Cubic Ca3VS4 from first principles

This crystal was built from Mg3VO4 (Pm-3m) by replacing Mg by Ca, then replacing O by S.

Method
The geometry is from PBEsol (420 eV cutoff) under symmetry constraints.

Computing times, on virtual CPUs of a shared Intel Xeon (Granite Rapids) server
Method | k-points | One run
PBEsol | 5×5×5 | 83 s on 1 CPU
One run is the wall time to compute the 16-atom cell from scratch, at fixed geometry with those k-points, plus any analysis of its bands, orbitals and charges, which differs between methods.

The formation energy's elemental references include the S8 molecule. Bulk Ca3VS4 was computed with one antiparallel order, which can lower its symmetry. At its relaxed geometry under PBEsol, the parallel order ends about 115 meV per magnetic atom higher, and no other order was tried.

Structure
Cubic, Pm-3m (No. 221), with a = 5.467 Å
S 3d (0, 0, 1/2), 1b (1/2, 1/2, 1/2)
Ca 3c (0, 1/2, 1/2)
V 1a (0, 0, 0)

Ca has 6 S at 2.73 Å; V has 6 S at 2.73 Å.

Properties
Property | PBEsol
Band gap (eV) | 0.73
Formation energy (eV/atom) | −1.729
Volume per atom (Å³) | 20.43
Bulk modulus (GPa) | 68
Harmonic-mean electron mass (m_e) | 1.073
Harmonic-mean hole mass (m_e) | 2.23
Shear modulus (GPa) | 46
Debye temperature from elasticity (K) | 469

In PBEsol the gap is direct.

Stability
At 0 K, PBEsol finds no imaginary vibration at the zone centre.